Relaxed structures: SnPtS2Te2

Films of SnPtS2Te2 were cut with (010) or (110) faces. Each has the bulk's composition, and bare surfaces. Indices refer to the conventional cell of the ordered crystal (Imm2). The in-plane lattice was held at the bulk's, and all atoms relaxed.

The (010) surface of SnPtS2Te2 (Imm2), 7.8 Å film, relaxed in r2SCAN:
24
Lattice="10.6556 0 0 0 7.6668 0 0 0 20.5125" pbc="T T F"
Te 9.81 3.833 6.574
S 9.231 0 6.822
Sn 1.99 3.833 7.269
Te 6.804 2.185 7.688
Te 6.804 5.482 7.688
Pt 9.353 1.882 8.354
Pt 9.353 5.785 8.354
S 1.091 1.944 8.831
S 1.091 5.723 8.831
Sn 6.438 0 9.846
S 8.982 0 9.89
Te 8.971 3.833 10.136
Te 3.643 0 10.377
S 3.654 3.833 10.623
Sn 1.11 3.833 10.667
S 6.419 1.889 11.681
S 6.419 5.777 11.681
Pt 4.025 1.951 12.159
Pt 4.025 5.716 12.159
Te 1.476 1.649 12.824
Te 1.476 6.018 12.824
Sn 7.318 0 13.243
S 3.903 3.833 13.691
Te 4.482 0 13.938

The (010) surface of SnPtS2Te2 (Imm2), 7.8 Å film, relaxed in PBEsol:
24
Lattice="10.5264 0 0 0 7.5366 0 0 0 20.5125" pbc="T T F"
Te 9.87 3.768 6.674
S 9.116 0 6.861
Te 6.775 2.192 7.517
Te 6.775 5.344 7.517
Sn 2.13 3.768 7.634
Pt 9.245 1.848 8.398
Pt 9.245 5.689 8.398
S 1.035 1.869 9.048
S 1.035 5.668 9.048
Sn 6.233 0 9.616
S 8.76 0 9.893
Te 8.731 3.768 10.144
Te 3.467 0 10.368
S 3.497 3.768 10.62
Sn 0.97 3.768 10.897
S 6.298 1.899 11.464
S 6.298 5.637 11.464
Pt 3.981 1.92 12.115
Pt 3.981 5.616 12.115
Sn 7.393 0 12.878
Te 1.511 1.576 12.996
Te 1.511 5.961 12.996
S 3.853 3.768 13.652
Te 4.607 0 13.838

The (110) surface of SnPtS2Te2 (Imm2), 10.8 Å film, relaxed in r2SCAN:
24
Lattice="7.6456 -0.0024 0 -0.2178 7.6425 0 0 0 21.3675" pbc="T T F"
S 3.794 5.319 6.123
Te 0.394 2.046 6.316
Sn 5.794 3.882 6.631
Te 3.765 1.852 6.799
Pt 2.137 3.926 6.922
S 0.217 5.553 6.961
S 1.662 3.737 9.194
Sn 0.131 1.663 9.314
Te 5.604 7.24 9.322
Te 5.653 3.712 9.401
Pt -0.005 5.509 9.385
S 1.635 7.373 9.467
S 7.563 1.61 11.901
Te 3.79 5.524 11.967
Te 7.317 5.574 12.046
Pt 5.527 7.56 11.983
Sn 1.679 7.588 12.053
S 3.927 1.535 12.174
S 5.783 0.142 14.407
Pt 4.103 2.015 14.446
Te 1.984 3.584 14.568
Sn 3.956 5.669 14.736
Te 2.272 0.22 15.051
S 5.449 3.71 15.244

The (110) surface of SnPtS2Te2 (Imm2), 10.8 Å film, relaxed in PBEsol:
24
Lattice="7.5495 0.0008 0 -0.2118 7.5465 0 0 0 21.3675" pbc="T T F"
S 3.803 5.177 6.073
Te 0.505 1.962 6.362
Sn 5.814 3.79 6.641
Pt 2.18 3.875 7.001
S 0.294 5.471 7.005
Te 3.75 1.761 7.082
Sn 0.123 1.625 9.332
S 1.659 3.679 9.262
Te 5.505 7.117 9.322
Te 5.532 3.661 9.404
Pt 0.013 5.419 9.401
S 1.639 7.252 9.467
S 7.438 1.613 11.901
Te 3.739 5.404 11.964
Te 7.194 5.474 12.045
Sn 1.645 7.487 12.036
Pt 5.44 7.483 11.966
S 3.866 1.533 12.106
Te 1.89 3.569 14.286
S 5.696 0.219 14.362
Pt 4.047 2.06 14.367
Sn 3.86 5.689 14.727
Te 2.183 0.331 15.005
S 5.303 3.718 15.294
